Relaxed structures: Rb3MgH5

In Rb3MgH5, one Mg atom in 4 was replaced by In, Sb or Au. All runs used one cell of 36 atoms, in which the atoms and the lattice relaxed.

Rb3MgH5 (I4/mcm), relaxed in r2SCAN:
{"group": "I4/mcm", "cell": {"a": 7.886, "c": 12.294}, "sites": [["H", "4c", 0, 0, 0], ["H", "16l", 0.1308, 0.3692, 0.3418], ["Mg", "4b", 0, 0.5, 0.25], ["Rb", "4a", 0, 0, 0.25], ["Rb", "8h", 0.1795, 0.3205, 0]]}

Rb3MgH5 (I4/mcm), relaxed in PBEsol:
{"group": "I4/mcm", "cell": {"a": 7.777, "c": 12.182}, "sites": [["H", "4c", 0, 0, 0], ["H", "16l", 0.1329, 0.3671, 0.3432], ["Mg", "4b", 0, 0.5, 0.25], ["Rb", "4a", 0, 0, 0.25], ["Rb", "8h", 0.1785, 0.3215, 0]]}

Rb3MgH5 (I4/mcm), relaxed in r2SCAN+D3(BJ):
{"group": "I4/mcm", "cell": {"a": 7.793, "c": 12.207}, "sites": [["H", "4c", 0, 0, 0], ["H", "16l", 0.1321, 0.3679, 0.342], ["Mg", "4b", 0, 0.5, 0.25], ["Rb", "4a", 0, 0, 0.25], ["Rb", "8h", 0.1785, 0.3215, 0]]}

In substituting for Mg in Rb3MgH5 (I4/mcm), 1 in 4, relaxed in r2SCAN:
{"group": "P-42m", "cell": {"a": 7.951, "c": 12.332}, "sites": [["H", "4m", 0, 0.5, 0.2524], ["H", "4n", 0.1278, 0.1278, 0.4136], ["H", "4n", 0.13, 0.13, 0.0922], ["H", "4n", 0.368, 0.368, 0.5905], ["H", "4n", 0.3705, 0.3705, 0.9086], ["In", "1c", 0, 0, 0.5], ["Mg", "1a", 0, 0, 0], ["Mg", "1b", 0.5, 0.5, 0.5], ["Mg", "1d", 0.5, 0.5, 0], ["Rb", "2e", 0, 0.5, 0], ["Rb", "2f", 0, 0.5, 0.5], ["Rb", "4n", 0.1856, 0.1856, 0.7571], ["Rb", "4n", 0.3221, 0.3221, 0.2471]]}

In substituting for Mg in Rb3MgH5 (I4/mcm), 1 in 4, relaxed in PBEsol:
{"group": "P-42m", "cell": {"a": 7.844, "c": 12.194}, "sites": [["H", "4m", 0, 0.5, 0.2534], ["H", "4n", 0.1302, 0.1302, 0.4139], ["H", "4n", 0.1319, 0.1319, 0.094], ["H", "4n", 0.3656, 0.3656, 0.5916], ["H", "4n", 0.3686, 0.3686, 0.9068], ["In", "1c", 0, 0, 0.5], ["Mg", "1a", 0, 0, 0], ["Mg", "1b", 0.5, 0.5, 0.5], ["Mg", "1d", 0.5, 0.5, 0], ["Rb", "2e", 0, 0.5, 0], ["Rb", "2f", 0, 0.5, 0.5], ["Rb", "4n", 0.185, 0.185, 0.757], ["Rb", "4n", 0.3228, 0.3228, 0.2472]]}

In substituting for Mg in Rb3MgH5 (I4/mcm), 1 in 4, relaxed in r2SCAN+D3(BJ):
{"group": "P-42m", "cell": {"a": 7.848, "c": 12.251}, "sites": [["H", "4m", 0, 0.5, 0.2524], ["H", "4n", 0.1289, 0.1289, 0.4122], ["H", "4n", 0.1312, 0.1312, 0.0924], ["H", "4n", 0.3665, 0.3665, 0.5905], ["H", "4n", 0.369, 0.369, 0.9085], ["In", "1c", 0, 0, 0.5], ["Mg", "1a", 0, 0, 0], ["Mg", "1b", 0.5, 0.5, 0.5], ["Mg", "1d", 0.5, 0.5, 0], ["Rb", "2e", 0, 0.5, 0], ["Rb", "2f", 0, 0.5, 0.5], ["Rb", "4n", 0.1839, 0.1839, 0.7568], ["Rb", "4n", 0.323, 0.323, 0.2475]]}

Sb substituting for Mg in Rb3MgH5 (I4/mcm), 1 in 4, spin-polarized, relaxed in r2SCAN:
36
Lattice="-0.0062 7.9819 0.0061 7.9653 -0.0062 0.0841 -0.1356 -0.01 -12.3921" pbc="T T T"
Rb 2.259 1.465 -12.273
H 3.72 4.006 -12.307
H 0.149 2.317 -10.549
H 6.929 4.882 -10.475
H 4.85 1.145 -10.275
H 2.749 7.065 -10.327
Sb 0.603 3.773 -9.378
Rb 4.316 4.046 -9.265
Mg 3.887 0.008 -9.184
Rb 7.818 7.67 -9.238
H 7.215 3.173 -8.373
H 5.021 6.821 -8.283
H 3.053 0.88 -7.809
H 0.578 5.203 -7.845
H 4.033 3.994 -6.167
H 7.856 0.095 -6.086
Rb 1.477 2.551 -6.092
Rb 2.444 6.531 -6.139
Rb 5.343 1.418 -6.043
Rb 6.457 5.519 -6.023
H 6.933 2.993 -4.211
H 4.911 7.001 -4.166
H 2.843 1.053 -4.144
H 1.025 5.098 -4.108
Mg 3.896 0.041 -3.024
Rb 7.899 0.059 -3.015
Rb 3.918 4.031 -3.008
Mg 7.89 4.014 -3.005
H 4.948 1.113 -1.96
H 0.925 2.993 -1.919
H 6.762 5.018 -1.943
H 2.923 6.992 -1.848
Rb 1.339 5.498 -0.092
H 7.854 7.931 -0.051
Rb 6.388 2.54 0.003
Rb 5.319 6.579 0.046

Sb substituting for Mg in Rb3MgH5 (I4/mcm), 1 in 4, spin-polarized, relaxed in PBEsol:
36
Lattice="-0.0094 7.8625 0.0071 7.8543 -0.0094 0.0798 -0.1281 -0.0114 -12.2829" pbc="T T T"
Rb 2.244 1.429 -12.167
H 3.673 3.942 -12.19
H 0.18 2.291 -10.503
H 6.88 4.797 -10.346
H 4.793 1.13 -10.22
H 2.682 6.927 -10.244
Sb 0.62 3.744 -9.294
Rb 4.263 3.974 -9.18
Rb 7.706 7.576 -9.168
Mg 3.829 0.003 -9.107
H 7.111 3.108 -8.303
H 4.968 6.699 -8.196
H 0.557 5.164 -7.779
H 3.004 0.887 -7.724
H 3.974 3.93 -6.119
Rb 2.412 6.434 -6.095
H 7.744 0.089 -6.031
Rb 5.257 1.385 -5.979
Rb 1.445 2.515 -6.045
Rb 6.369 5.426 -5.971
H 6.813 2.936 -4.195
H 2.789 1.042 -4.134
H 1.024 5.041 -4.09
H 4.852 6.864 -4.139
Mg 3.838 0.032 -2.998
Rb 7.791 0.05 -2.987
Mg 7.78 3.949 -2.983
Rb 3.86 3.966 -2.98
H 4.897 1.112 -1.937
H 0.934 2.926 -1.894
H 6.656 4.951 -1.9
H 2.86 6.871 -1.807
Rb 1.304 5.4 -0.084
Rb 6.306 2.509 -0.004
Rb 5.232 6.487 0.049
H 7.739 7.809 -0.049

Sb substituting for Mg in Rb3MgH5 (I4/mcm), 1 in 4, spin-polarized, relaxed in r2SCAN+D3(BJ):
36
Lattice="-0.0011 7.875 0.0047 7.8781 -0.0011 0.0904 -0.1449 -0.0078 -12.297" pbc="T T T"
Rb 2.231 1.442 -12.179
H 3.667 3.96 -12.211
H 0.119 2.271 -10.481
H 6.834 4.828 -10.379
H 4.791 1.13 -10.215
H 2.707 6.944 -10.237
Sb 0.598 3.707 -9.309
Rb 4.264 3.988 -9.184
Rb 7.735 7.573 -9.155
Mg 3.832 0.013 -9.111
H 7.129 3.109 -8.282
H 4.969 6.742 -8.191
H 3.001 0.905 -7.757
H 0.6 5.117 -7.763
H 3.986 3.948 -6.124
Rb 2.434 6.458 -6.089
H 7.777 0.098 -6.04
Rb 5.285 1.401 -6.008
Rb 1.452 2.537 -6.042
Rb 6.393 5.44 -5.977
H 6.834 2.957 -4.171
H 2.811 1.059 -4.12
H 1.021 5.042 -4.082
H 4.87 6.897 -4.133
Mg 3.852 0.046 -3.001
Rb 7.811 0.059 -2.986
Rb 3.873 3.981 -2.989
Mg 7.801 3.969 -2.975
H 4.898 1.111 -1.936
H 0.923 2.94 -1.908
H 6.684 4.976 -1.914
H 2.875 6.898 -1.836
Rb 1.32 5.42 -0.09
Rb 6.316 2.524 -0.003
H 7.772 7.838 -0.04
Rb 5.255 6.507 0.057

Au substituting for Mg in Rb3MgH5 (I4/mcm), 1 in 4, spin-polarized, relaxed in r2SCAN:
36
Lattice="0.0004 7.9468 -0.0002 7.917 0.0004 0.0008 -0.0013 0.0004 -12.277" pbc="T T T"
Rb 2.534 1.465 -12.271
Rb 5.369 6.485 -12.267
H 7.91 0.002 -12.233
H 1.158 3.563 -10.36
H 6.749 4.379 -10.357
H 4.978 1.027 -10.341
H 2.922 6.926 -10.34
Mg 3.952 0.002 -9.209
Rb 7.912 0.003 -9.205
Rb 3.954 3.973 -9.211
Au 7.913 3.973 -9.209
H 2.914 1.011 -8.073
H 6.752 3.563 -8.059
H 1.159 4.382 -8.06
H 4.996 6.936 -8.08
H 7.912 0 -6.171
Rb 5.369 1.463 -6.147
Rb 1.43 2.487 -6.109
H 3.953 3.974 -6.104
Rb 6.477 5.46 -6.112
Rb 2.537 6.484 -6.15
H 2.93 1.028 -4.201
H 6.874 2.931 -4.186
H 1.028 5.017 -4.192
H 4.978 6.92 -4.202
Rb 3.953 3.974 -3.075
Mg 7.911 3.975 -3.07
Mg 3.953 7.946 -3.07
Rb 7.911 7.946 -3.067
H 1.024 2.925 -1.953
H 6.883 5.026 -1.951
H 4.989 1.012 -1.937
H 2.915 6.93 -1.941
Rb 6.476 2.488 -0.031
H 3.954 3.975 -0.047
Rb 1.43 5.461 -0.03

Au substituting for Mg in Rb3MgH5 (I4/mcm), 1 in 4, spin-polarized, relaxed in PBEsol:
36
Lattice="0.0004 7.8549 0.0001 7.8133 0.0004 0.0007 -0.001 -0.0001 -12.1614" pbc="T T T"
Rb 2.509 1.439 -12.154
Rb 5.292 6.418 -12.151
H 7.807 0.001 -12.124
H 4.926 1.026 -10.268
H 1.162 3.536 -10.271
H 6.64 4.311 -10.269
H 2.871 6.832 -10.262
Mg 3.901 0.002 -9.122
Rb 7.808 0 -9.118
Rb 3.901 3.927 -9.124
Au 7.808 3.927 -9.121
H 2.862 1.011 -7.975
H 6.644 3.535 -7.973
H 1.162 4.318 -7.974
H 4.945 6.846 -7.981
H 7.808 0 -6.105
Rb 5.292 1.438 -6.09
H 3.901 3.928 -6.053
Rb 2.51 6.417 -6.093
Rb 1.404 2.46 -6.046
Rb 6.398 5.395 -6.048
H 2.879 1.034 -4.178
H 6.766 2.883 -4.162
H 1.033 4.972 -4.169
H 4.923 6.822 -4.181
Rb 7.807 0 -3.037
Rb 3.901 3.928 -3.047
Mg 7.808 3.929 -3.041
Mg 3.901 7.854 -3.041
H 4.941 1.012 -1.902
H 1.027 2.877 -1.918
H 6.779 4.984 -1.916
H 2.86 6.839 -1.905
Rb 6.398 2.46 -0.037
H 3.902 3.929 -0.044
Rb 1.406 5.396 -0.035

Au substituting for Mg in Rb3MgH5 (I4/mcm), 1 in 4, spin-polarized, relaxed in r2SCAN+D3(BJ):
36
Lattice="-0.0003 7.8517 0 7.8263 -0.0003 -0.0007 0.0011 0 -12.1821" pbc="T T T"
Rb 2.511 1.441 -12.165
Rb 5.308 6.409 -12.165
H 7.822 -0.001 -12.144
H 4.943 1.015 -10.262
H 1.159 3.516 -10.283
H 6.662 4.345 -10.287
H 2.875 6.837 -10.263
Mg 3.909 -0.001 -9.139
Rb 3.909 3.927 -9.138
Au 7.822 3.925 -9.138
Rb 7.821 7.85 -9.139
H 2.876 1.014 -8.014
H 6.66 3.504 -7.99
H 1.154 4.341 -7.989
H 4.942 6.835 -8.016
H 7.821 0.002 -6.131
Rb 5.307 1.442 -6.114
Rb 1.408 2.463 -6.056
H 3.908 3.926 -6.056
Rb 6.409 5.39 -6.056
Rb 2.51 6.411 -6.109
H 2.882 1.019 -4.173
H 6.791 2.881 -4.16
H 1.028 4.968 -4.157
H 4.934 6.832 -4.173
Mg 3.908 0 -3.047
Rb 7.821 0 -3.047
Rb 3.908 3.926 -3.046
Mg 7.821 3.924 -3.048
H 4.937 1.017 -1.922
H 1.024 2.88 -1.935
H 6.79 4.969 -1.938
H 2.88 6.836 -1.921
Rb 6.41 2.461 -0.038
H 3.908 3.925 -0.041
Rb 1.406 5.39 -0.04
